Nb6PtAl (P-4m2)

This crystal was built from Mo6PtAl (P-4m2; itself made from Mo3Al by substitution) by replacing Mo by Nb.

VASP relaxed the cell in PBEsol, with PBE PAW potentials (Al, Nb_sv, Pt), a 450 eV cutoff, Gaussian smearing of 0.1 eV. A copy was also relaxed with the machine-learned potential PET-OMat-S.

Computing times, on virtual CPUs of a shared server
Method | k-points | One run
PBEsol (VASP) | 7×7×4 | 2.9 min on 6 CPUs
PET-OMat-S | n/a | under 1 s on 1 CPU
One run is the wall time to compute the 16-atom cell from scratch, at fixed geometry with those k-points, plus any analysis of its bands, orbitals and charges, which differs between methods.

The density of states is a broadened average over interpolated bands, and can be 20% or more from the value at the Fermi level itself.

Property | Method and value
Formation energy (eV/atom) | PBEsol gives −0.334, PET-OMat-S gives −0.311
Volume per atom (Å³) | PBEsol gives 16.90, PET-OMat-S gives 17.65
Bulk modulus (GPa) | PET-OMat-S gives 166
Density of states within 0.4 eV of E_F (states/eV per atom) | PBEsol gives 0.99

It has no band gap in PBEsol, and the states at the Fermi level are mainly Nb d.

At 0 K, PET-OMat-S finds no imaginary vibration in a supercell of 64 atoms.

data_Nb6PtAl
_symmetry_space_group_name_H-M 'P-4m2'
_symmetry_Int_Tables_number 115
_cell_length_a 5.125
_cell_length_b 5.125
_cell_length_c 10.298
_cell_angle_alpha 90
_cell_angle_beta 90
_cell_angle_gamma 90
loop_
_atom_site_label
_atom_site_fract_x
_atom_site_fract_y
_atom_site_fract_z
Al1 0.5 0 0.1239
Nb1 0 0.2512 0.1258
Nb2 0.5 0.5 0.2563
Nb3 0.5 0.5 0
Nb4 0.2484 0 0.3739
Nb5 0.5 0.5 0.5
Pt1 0 0.5 0.377